Relaxed structures: Y3Sc4N7

The amount of Zr in Y3Sc4N7 was varied, by putting it in place of one Sc atom (site 1 of 4) in cells of 70, 28 and 14 atoms. In each cell the atoms and the lattice relaxed.

Y3Sc4N7 (I4mm), relaxed in BLYP (VASP):
{"group": "I4mm", "cell": {"a": 3.368, "c": 33.08}, "sites": [["N", "2a", 0, 0, 0.0696], ["N", "2a", 0, 0, 0.2198], ["N", "2a", 0, 0, 0.3579], ["N", "2a", 0, 0, 0.4976], ["N", "2a", 0, 0, 0.6401], ["N", "2a", 0, 0, 0.791], ["N", "2a", 0, 0, 0.9243], ["Sc", "2a", 0, 0, 0.2908], ["Sc", "2a", 0, 0, 0.4246], ["Sc", "2a", 0, 0, 0.5694], ["Sc", "2a", 0, 0, 0.8578], ["Y", "2a", 0, 0, 0.141], ["Y", "2a", 0, 0, 0.7189], ["Y", "2a", 0, 0, 0.9973]]}

Y3Sc4N7 (I4mm), relaxed in vdW-DF3-opt1 (Quantum ESPRESSO):
{"group": "I4mm", "cell": {"a": 3.306, "c": 32.48}, "sites": [["N", "2a", 0, 0, 0.0698], ["N", "2a", 0, 0, 0.2194], ["N", "2a", 0, 0, 0.3578], ["N", "2a", 0, 0, 0.4977], ["N", "2a", 0, 0, 0.6403], ["N", "2a", 0, 0, 0.7907], ["N", "2a", 0, 0, 0.9245], ["Sc", "2a", 0, 0, 0.2904], ["Sc", "2a", 0, 0, 0.4249], ["Sc", "2a", 0, 0, 0.5696], ["Sc", "2a", 0, 0, 0.8577], ["Y", "2a", 0, 0, 0.1414], ["Y", "2a", 0, 0, 0.7185], ["Y", "2a", 0, 0, 0.9974]]}

Y3Sc4N7 (I4mm), relaxed in revTPSS (VASP):
{"group": "I4mm", "cell": {"a": 3.327, "c": 32.721}, "sites": [["N", "2a", 0, 0, 0.0698], ["N", "2a", 0, 0, 0.219], ["N", "2a", 0, 0, 0.3577], ["N", "2a", 0, 0, 0.4978], ["N", "2a", 0, 0, 0.6404], ["N", "2a", 0, 0, 0.7904], ["N", "2a", 0, 0, 0.9248], ["Sc", "2a", 0, 0, 0.2902], ["Sc", "2a", 0, 0, 0.4252], ["Sc", "2a", 0, 0, 0.5697], ["Sc", "2a", 0, 0, 0.8577], ["Y", "2a", 0, 0, 0.1415], ["Y", "2a", 0, 0, 0.7182], ["Y", "2a", 0, 0, 0.9976]]}

Zr substituting for Sc (site 1 of 4) in Y3Sc4N7 (I4mm), 5% Zr, relaxed in r2SCAN (our DFT code):
{"group": "I4", "cell": {"a": 7.433, "c": 32.682}, "sites": [["N", "2a", 0, 0, 0.0997], ["N", "2a", 0, 0, 0.2422], ["N", "2a", 0, 0, 0.3808], ["N", "2a", 0, 0, 0.5303], ["N", "2a", 0, 0, 0.6756], ["N", "2a", 0, 0, 0.8092], ["N", "2a", 0, 0, 0.9616], ["N", "8c", 0.099, 0.2949, 0.0303], ["N", "8c", 0.0997, 0.3002, 0.4604], ["N", "8c", 0.0997, 0.3001, 0.7422], ["N", "8c", 0.0998, 0.3002, 0.6021], ["N", "8c", 0.0999, 0.3001, 0.3092], ["N", "8c", 0.1, 0.2997, 0.8811], ["N", "8c", 0.1, 0.2987, 0.1756], ["Sc", "2a", 0, 0, 0.1763], ["Sc", "2a", 0, 0, 0.3092], ["Sc", "2a", 0, 0, 0.7423], ["Sc", "8c", 0.0999, 0.2986, 0.5303], ["Sc", "8c", 0.1, 0.3001, 0.8091], ["Sc", "8c", 0.1, 0.3005, 0.2424], ["Sc", "8c", 0.1009, 0.2996, 0.6755], ["Y", "2a", 0, 0, 0.4585], ["Y", "2a", 0, 0, 0.6027], ["Y", "2a", 0, 0, 0.8807], ["Y", "8c", 0.1, 0.2999, 0.381], ["Y", "8c", 0.1004, 0.3012, 0.103], ["Y", "8c", 0.1005, 0.3011, 0.9581], ["Zr", "2a", 0, 0, 0.0305]]}

Zr substituting for Sc (site 1 of 4) in Y3Sc4N7 (I4mm), 5% Zr, relaxed in PBEsol (our DFT code):
{"group": "I4", "cell": {"a": 7.377, "c": 32.438}, "sites": [["N", "2a", 0, 0, 0.0999], ["N", "2a", 0, 0, 0.2422], ["N", "2a", 0, 0, 0.3809], ["N", "2a", 0, 0, 0.5302], ["N", "2a", 0, 0, 0.6755], ["N", "2a", 0, 0, 0.8093], ["N", "2a", 0, 0, 0.9614], ["N", "8c", 0.0989, 0.2951, 0.0302], ["N", "8c", 0.0998, 0.3002, 0.4604], ["N", "8c", 0.0998, 0.3001, 0.7422], ["N", "8c", 0.0998, 0.3002, 0.602], ["N", "8c", 0.0999, 0.3001, 0.3093], ["N", "8c", 0.1, 0.2997, 0.8813], ["N", "8c", 0.1, 0.2988, 0.1754], ["Sc", "2a", 0, 0, 0.176], ["Sc", "2a", 0, 0, 0.3094], ["Sc", "2a", 0, 0, 0.7423], ["Sc", "8c", 0.0999, 0.2988, 0.5302], ["Sc", "8c", 0.1, 0.3004, 0.2424], ["Sc", "8c", 0.1, 0.3001, 0.8093], ["Sc", "8c", 0.1007, 0.2996, 0.6753], ["Y", "2a", 0, 0, 0.4584], ["Y", "2a", 0, 0, 0.6026], ["Y", "2a", 0, 0, 0.8809], ["Y", "8c", 0.1, 0.2999, 0.3811], ["Y", "8c", 0.1004, 0.3011, 0.1029], ["Y", "8c", 0.1004, 0.301, 0.958], ["Zr", "2a", 0, 0, 0.0304]]}

Zr substituting for Sc (site 1 of 4) in Y3Sc4N7 (I4mm), 5% Zr, relaxed in vdW-DF3-opt1 (Quantum ESPRESSO):
{"group": "I4", "cell": {"a": 7.391, "c": 32.499}, "sites": [["N", "2a", 0, 0, 0.1], ["N", "2a", 0, 0, 0.2422], ["N", "2a", 0, 0, 0.381], ["N", "2a", 0, 0, 0.5302], ["N", "2a", 0, 0, 0.6755], ["N", "2a", 0, 0, 0.8094], ["N", "2a", 0, 0, 0.9613], ["N", "8c", 0.099, 0.2955, 0.0302], ["N", "8c", 0.0998, 0.3002, 0.4603], ["N", "8c", 0.0998, 0.3001, 0.7422], ["N", "8c", 0.0998, 0.3002, 0.602], ["N", "8c", 0.1, 0.3001, 0.3093], ["N", "8c", 0.1, 0.2997, 0.8813], ["N", "8c", 0.1, 0.2988, 0.1754], ["Sc", "2a", 0, 0, 0.1759], ["Sc", "2a", 0, 0, 0.3094], ["Sc", "2a", 0, 0, 0.7423], ["Sc", "8c", 0.0996, 0.2988, 0.5302], ["Sc", "8c", 0.1, 0.3004, 0.2424], ["Sc", "8c", 0.1, 0.3001, 0.8093], ["Sc", "8c", 0.1007, 0.2996, 0.6753], ["Y", "2a", 0, 0, 0.4583], ["Y", "2a", 0, 0, 0.6026], ["Y", "2a", 0, 0, 0.8809], ["Y", "8c", 0.1, 0.2999, 0.3812], ["Y", "8c", 0.1004, 0.3012, 0.1029], ["Y", "8c", 0.1004, 0.3011, 0.9579], ["Zr", "2a", 0, 0, 0.0304]]}

Zr substituting for Sc (site 1 of 4) in Y3Sc4N7 (I4mm), 5% Zr, relaxed in HSE06 (our DFT code):
{"group": "I4", "cell": {"a": 7.411, "c": 32.6}, "sites": [["N", "2a", 0, 0, 0.0422], ["N", "2a", 0, 0, 0.1807], ["N", "2a", 0, 0, 0.3303], ["N", "2a", 0, 0, 0.4756], ["N", "2a", 0, 0, 0.6092], ["N", "2a", 0, 0, 0.7618], ["N", "2a", 0, 0, 0.8997], ["N", "8c", 0.0988, 0.2944, 0.8303], ["N", "8c", 0.0997, 0.3002, 0.2606], ["N", "8c", 0.0998, 0.3001, 0.5422], ["N", "8c", 0.0998, 0.3002, 0.4021], ["N", "8c", 0.1, 0.3001, 0.1092], ["N", "8c", 0.1, 0.2997, 0.6811], ["N", "8c", 0.1, 0.2986, 0.9755], ["Sc", "2a", 0, 0, 0.1093], ["Sc", "2a", 0, 0, 0.5423], ["Sc", "2a", 0, 0, 0.9762], ["Sc", "8c", 0.1, 0.3001, 0.6092], ["Sc", "8c", 0.1, 0.3005, 0.0423], ["Sc", "8c", 0.1002, 0.2986, 0.3302], ["Sc", "8c", 0.1008, 0.2996, 0.4754], ["Y", "2a", 0, 0, 0.2584], ["Y", "2a", 0, 0, 0.4027], ["Y", "2a", 0, 0, 0.6807], ["Y", "8c", 0.1, 0.2999, 0.181], ["Y", "8c", 0.1004, 0.3012, 0.903], ["Y", "8c", 0.1004, 0.3011, 0.7581], ["Zr", "2a", 0, 0, 0.8305]]}

Zr substituting for Sc (site 1 of 4) in Y3Sc4N7 (I4mm), 12.5% Zr, relaxed in r2SCAN (our DFT code):
28
Lattice="-3.3203 3.3203 0 -3.3172 -3.3172 0 -1.6586 -1.6586 16.3944" pbc="T T T"
Y -3.317 -3.317 0.116
N -4.977 -1.657 0.064
Y -3.319 0.002 0.115
N -3.317 -3.317 2.476
Sc -4.977 -1.657 2.488
Sc -1.659 -1.659 2.522
N -3.319 0.002 2.475
Sc -3.317 -3.317 4.672
N -4.977 -1.657 4.667
N -1.659 -1.659 4.662
Sc -3.319 0.002 4.674
Sc -4.977 -1.657 6.847
N -3.317 -3.317 6.859
Sc -1.659 -1.659 6.853
N -3.319 0.002 6.858
Y -3.317 -3.317 9.181
N -4.977 -1.657 9.245
N -1.659 -1.659 9.238
Y -3.319 0.002 9.202
Y -4.977 -1.657 11.714
Y -1.659 -1.659 11.714
N -3.319 0.002 11.822
N -3.317 -3.317 11.886
Zr -3.317 -3.317 14.112
N -4.977 -1.657 14.106
N -1.659 -1.659 14.105
Sc -3.319 0.002 14.103
N -3.317 -3.317 16.353

Zr substituting for Sc (site 1 of 4) in Y3Sc4N7 (I4mm), 12.5% Zr, relaxed in PBEsol (our DFT code):
28
Lattice="-3.2937 3.2937 0 -3.2921 -3.2921 0 -1.6461 -1.6461 16.2734" pbc="T T T"
Y -3.292 -3.292 0.114
N -4.939 -1.645 0.054
Y -3.293 0.001 0.114
N -3.292 -3.292 2.454
Sc -4.939 -1.645 2.468
Sc -1.646 -1.646 2.496
N -3.293 0.001 2.453
Sc -3.292 -3.292 4.639
N -4.939 -1.645 4.632
N -1.646 -1.646 4.628
Sc -3.293 0.001 4.64
N -3.292 -3.292 6.813
Sc -4.939 -1.645 6.802
Sc -1.646 -1.646 6.807
N -3.293 0.001 6.812
Y -3.292 -3.292 9.12
Y -3.293 0.001 9.137
N -4.939 -1.645 9.182
N -1.646 -1.646 9.176
Y -4.939 -1.645 11.622
Y -1.646 -1.646 11.623
N -3.293 0.001 11.738
N -3.292 -3.292 11.79
Zr -3.292 -3.292 14.005
N -4.939 -1.645 14
N -1.646 -1.646 14
Sc -3.293 0.001 13.997
N -3.292 -3.292 16.236

Zr substituting for Sc (site 1 of 4) in Y3Sc4N7 (I4mm), 12.5% Zr, relaxed in vdW-DF3-opt1 (Quantum ESPRESSO):
28
Lattice="-3.3004 3.3004 0 -3.299 -3.299 0 -1.6495 -1.6495 16.3047" pbc="T T T"
Y -3.299 -3.299 0.116
N -4.949 -1.649 0.053
Y -3.3 0.001 0.116
N -3.299 -3.299 2.458
Sc -4.949 -1.649 2.472
Sc -1.649 -1.649 2.5
N -3.3 0.001 2.457
Sc -3.299 -3.299 4.648
N -4.949 -1.649 4.642
N -1.649 -1.649 4.637
Sc -3.3 0.001 4.649
N -3.299 -3.299 6.827
Sc -4.949 -1.649 6.816
Sc -1.649 -1.649 6.822
N -3.3 0.001 6.826
Y -3.299 -3.299 9.139
N -4.949 -1.649 9.201
N -1.649 -1.649 9.193
Y -3.3 0.001 9.155
Y -4.949 -1.649 11.642
Y -1.649 -1.649 11.644
N -3.299 -3.299 11.808
N -3.3 0.001 11.758
Zr -3.299 -3.299 14.032
N -4.949 -1.649 14.027
N -1.649 -1.649 14.026
Sc -3.3 0.001 14.024
N -3.299 -3.299 16.272

Zr substituting for Sc (site 1 of 4) in Y3Sc4N7 (I4mm), 12.5% Zr, relaxed in HSE06 (our DFT code):
28
Lattice="-3.3105 3.3105 0 -3.3102 -3.3102 0 -1.6551 -1.6551 16.3323" pbc="T T T"
Y -3.31 -3.31 0.11
N -4.965 -1.655 0.07
Y -3.31 0 0.11
N -3.31 -3.31 2.465
Sc -4.965 -1.655 2.471
Sc -1.655 -1.655 2.506
N -3.31 0 2.465
N -4.965 -1.655 4.649
N -1.655 -1.655 4.643
Sc -3.31 -3.31 4.654
Sc -3.31 0 4.656
N -3.31 -3.31 6.834
Sc -4.965 -1.655 6.828
Sc -1.655 -1.655 6.834
N -3.31 0 6.832
Y -3.31 -3.31 9.153
N -4.965 -1.655 9.202
N -1.655 -1.655 9.196
Y -3.31 0 9.174
Y -4.965 -1.655 11.673
Y -1.655 -1.655 11.675
N -3.31 -3.31 11.845
N -3.31 0 11.777
Sc -3.31 0 14.047
Zr -3.31 -3.31 14.058
N -4.965 -1.655 14.052
N -1.655 -1.655 14.052
N -3.31 -3.31 16.29

Zr substituting for Sc (site 1 of 4) in Y3Sc4N7 (I4mm), 25% Zr, relaxed in r2SCAN (our DFT code):
14
Lattice="0 -3.3232 0 -3.3232 0 0 1.6616 -1.6616 -16.3794" pbc="T T T"
Y -1.662 -1.662 -16.254
Sc 0 -3.323 -13.869
N -1.662 -1.662 -13.907
N 0 -3.323 -11.718
Sc -1.662 -1.662 -11.707
Sc 0 -3.323 -9.533
N -1.662 -1.662 -9.525
Y -1.662 -1.662 -7.197
N 0 -3.323 -7.146
Y 0 -3.323 -4.688
N -1.662 -1.662 -4.533
N 0 -3.323 -2.289
Zr -1.662 -1.662 -2.282
N -1.662 -1.662 -0.007

Zr substituting for Sc (site 1 of 4) in Y3Sc4N7 (I4mm), 25% Zr, relaxed in PBEsol (our DFT code):
14
Lattice="0 -3.2969 0 -3.2969 0 0 1.6485 -1.6485 -16.2652" pbc="T T T"
Y -1.648 -1.648 -16.14
Sc 0 -3.297 -13.776
N -1.648 -1.648 -13.814
N 0 -3.297 -11.636
Sc -1.648 -1.648 -11.624
Sc 0 -3.297 -9.464
N -1.648 -1.648 -9.454
N 0 -3.297 -7.086
Y -1.648 -1.648 -7.145
Y 0 -3.297 -4.662
N -1.648 -1.648 -4.499
N 0 -3.297 -2.275
Zr -1.648 -1.648 -2.269
N -1.648 -1.648 -0.012

Zr substituting for Sc (site 1 of 4) in Y3Sc4N7 (I4mm), 25% Zr, relaxed in BLYP (VASP):
14
Lattice="0 -3.3645 0 -3.3645 0 0 1.6822 -1.6822 -16.6292" pbc="T T T"
Y -1.682 -1.682 -16.493
Sc 0 -3.364 -14.067
N -1.682 -1.682 -14.12
N 0 -3.364 -11.898
Sc -1.682 -1.682 -11.891
Sc 0 -3.364 -9.703
N -1.682 -1.682 -9.675
Y -1.682 -1.682 -7.33
N 0 -3.364 -7.232
Y 0 -3.364 -4.762
N -1.682 -1.682 -4.581
N 0 -3.364 -2.321
Zr -1.682 -1.682 -2.312
N -1.682 -1.682 -0.022

Zr substituting for Sc (site 1 of 4) in Y3Sc4N7 (I4mm), 25% Zr, relaxed in vdW-DF3-opt1 (Quantum ESPRESSO):
14
Lattice="0 -3.3046 0 -3.3046 0 0 1.6523 -1.6523 -16.2911" pbc="T T T"
Y -1.652 -1.652 -16.165
Sc 0 -3.305 -13.8
N -1.652 -1.652 -13.835
N 0 -3.305 -11.655
Sc -1.652 -1.652 -11.643
Sc 0 -3.305 -9.476
N -1.652 -1.652 -9.469
Y -1.652 -1.652 -7.153
N 0 -3.305 -7.101
Y 0 -3.305 -4.671
N -1.652 -1.652 -4.514
N 0 -3.305 -2.279
Zr -1.652 -1.652 -2.272
N -1.652 -1.652 -0.005

Zr substituting for Sc (site 1 of 4) in Y3Sc4N7 (I4mm), 25% Zr, relaxed in revTPSS (VASP):
14
Lattice="0 -3.3241 0 -3.3241 0 0 1.662 -1.662 -16.3862" pbc="T T T"
Y -1.662 -1.662 -16.275
Sc 0 -3.324 -13.9
N -1.662 -1.662 -13.929
N 0 -3.324 -11.723
Sc -1.662 -1.662 -11.711
Sc 0 -3.324 -9.515
N -1.662 -1.662 -9.512
Y -1.662 -1.662 -7.177
N 0 -3.324 -7.14
Y 0 -3.324 -4.688
N -1.662 -1.662 -4.545
N 0 -3.324 -2.294
Zr -1.662 -1.662 -2.289
N -1.662 -1.662 -0.006

Zr substituting for Sc (site 1 of 4) in Y3Sc4N7 (I4mm), 25% Zr, relaxed in HSE06 (our DFT code):
14
Lattice="0 -3.312 0 -3.312 0 0 1.656 -1.656 -16.3346" pbc="T T T"
Y -1.656 -1.656 -16.214
N -1.656 -1.656 -13.87
Sc 0 -3.312 -13.834
N 0 -3.312 -11.687
Sc -1.656 -1.656 -11.674
Sc 0 -3.312 -9.503
N -1.656 -1.656 -9.499
Y -1.656 -1.656 -7.173
N 0 -3.312 -7.131
Y 0 -3.312 -4.672
N -1.656 -1.656 -4.518
N 0 -3.312 -2.282
Zr -1.656 -1.656 -2.277
N -1.656 -1.656 -0.007
